Relaxed structures: PtBi2

In PtBi2, every Bi atom was replaced by P, As, Sb or Pb. Each began in the structure of PtBi2, and the atoms and the lattice relaxed within its symmetry.

PtBi2 (P31m), relaxed in r2SCAN+D3(BJ) (VASP):
{"group": "P31m", "cell": {"a": 6.595, "c": 6.187}, "sites": [["Bi", "1a", 0, 0, 0.6601], ["Bi", "2b", "1/3", "2/3", 0.7814], ["Bi", "3c", 0, 0.3884, 0.2728], ["Pt", "3c", 0, 0.7347, 0.0001]]}

PtBi2 (P31m), relaxed in PBE+D3(BJ) (GPAW):
{"group": "P31m", "cell": {"a": 6.587, "c": 6.072}, "sites": [["Bi", "1a", 0, 0, 0.6454], ["Bi", "2b", "1/3", "2/3", 0.7771], ["Bi", "3c", 0, 0.393, 0.2805], ["Pt", "3c", 0, 0.7392, 0.0003]]}

PtP2 (P-3m1), unstable to distortion according to a learned potential, relaxed in r2SCAN+D3(BJ) (VASP):
{"group": "P-3m1", "cell": {"a": 3.337, "c": 4.524}, "sites": [["P", "2d", "1/3", "2/3", 0.6589], ["Pt", "1a", 0, 0, 0]]}

PtAs2 (P-3m1), relaxed in r2SCAN+D3(BJ) (VASP):
{"group": "P-3m1", "cell": {"a": 3.598, "c": 4.857}, "sites": [["As", "2d", "1/3", "2/3", 0.2066], ["Pt", "1b", 0, 0, 0.5]]}

PtSb2 (P-3m1), relaxed in r2SCAN+D3(BJ) (VASP):
{"group": "P-3m1", "cell": {"a": 3.926, "c": 5.22}, "sites": [["Pt", "1b", 0, 0, 0.5], ["Sb", "2d", "1/3", "2/3", 0.2256]]}

PtSb2 (P-3m1), relaxed in PBE+D3(BJ) (GPAW):
{"group": "P-3m1", "cell": {"a": 3.901, "c": 5.213}, "sites": [["Pt", "1a", 0, 0, 0], ["Sb", "2d", "1/3", "2/3", 0.7186]]}

PtPb2 (P31m), relaxed in r2SCAN+D3(BJ) (VASP):
{"group": "P31m", "cell": {"a": 6.584, "c": 6.072}, "sites": [["Pb", "1a", 0, 0, 0.6355], ["Pb", "2b", "1/3", "2/3", 0.7799], ["Pb", "3c", 0, 0.3919, 0.2799], ["Pt", "3c", 0, 0.7432, 0.0022]]}

PtPb2 (P31m), relaxed in PBE+D3(BJ) (GPAW):
{"group": "P31m", "cell": {"a": 6.604, "c": 5.939}, "sites": [["Pb", "1a", 0, 0, 0.6185], ["Pb", "2b", "1/3", "2/3", 0.7787], ["Pb", "3c", 0, 0.4003, 0.286], ["Pt", "3c", 0, 0.7485, 0.0026]]}

PtSb2 (P31m), held on the lattice of PtBi2, relaxed in r2SCAN+D3(BJ) (VASP):
{"group": "P31m", "cell": {"a": 6.594, "c": 6.188}, "sites": [["Pt", "3c", 0, 0.7188, 0.0007], ["Sb", "1a", 0, 0, 0.6906], ["Sb", "2b", "1/3", "2/3", 0.7954], ["Sb", "3c", 0, 0.3759, 0.2528]]}

PtSb2 (P31m), held on the lattice of PtBi2, relaxed in PBE+D3(BJ) (GPAW):
{"group": "P31m", "cell": {"a": 6.587, "c": 6.069}, "sites": [["Pt", "3c", 0, 0.7247, 0.9998], ["Sb", "1a", 0, 0, 0.6735], ["Sb", "2b", "1/3", "2/3", 0.7871], ["Sb", "3c", 0, 0.3814, 0.2649]]}
